Computed properties of Mn6In2CN (P4/mmm)

The starting structure is that of Mn3GaC (Pm-3m), with Ga replaced by In and half of the C replaced by N in one ordered arrangement.

Method
Structure relaxed by PBEsol in the program Quantum ESPRESSO. Also run on that structure: LDA (VASP). Relaxed separately: the machine-learned potential PET-OMat-S.

Computing times, on virtual CPUs of a shared server
Method | k-points | One run
PBEsol (Quantum ESPRESSO) | 8×8×4 | 2.7 min on 16 CPUs
LDA (VASP) | 8×8×4 | not given
PET-OMat-S | n/a | under 1 s on 1 CPU
One run is the wall time to compute the 10-atom cell from scratch, at fixed geometry with those k-points, plus any analysis of its bands, orbitals and charges, which differs between methods.

The density of states is a broadened average over interpolated bands, and can be 20% or more from the value at the Fermi level itself. The formation energy's elemental references include diamond-cubic C and antiferromagnetic fcc Mn. The spins were started parallel, and another order may lie lower. The k-mesh alone can make changes of about 3% in the density of states, so its trend here is hardly resolved.

Properties
Property | Method and value
Formation energy (eV/atom) | PBEsol gives −0.151, PET-OMat-S gives −0.122
Spin moment per atom (μB) | PBEsol gives 0.78, LDA gives 0.70
Volume per atom (Å³) | PBEsol gives 11.32, PET-OMat-S gives 12.17
Bulk modulus (GPa) | PET-OMat-S gives 74
Density of states at E_F (states/eV per atom) | PBEsol gives 0.81, LDA gives 0.87

It has no band gap in PBEsol, and the states at the Fermi level are mainly Mn d.

Stability
At 0 K, PET-OMat-S finds no imaginary vibration in a supercell of 40 atoms.

Structure
{"space_group": "P4/mmm (No. 123)", "abc_angstrom": [3.839, 3.839, 7.682], "angles": [90, 90, 90], "sites": [["C", "1d", 0.5, 0.5, 0.5], ["N", "1c", 0.5, 0.5, 0], ["Mn", "2h", 0.5, 0.5, 0.2468], ["Mn", "2f", 0, 0.5, 0], ["Mn", "2e", 0, 0.5, 0.5], ["In", "2g", 0, 0, 0.252]]}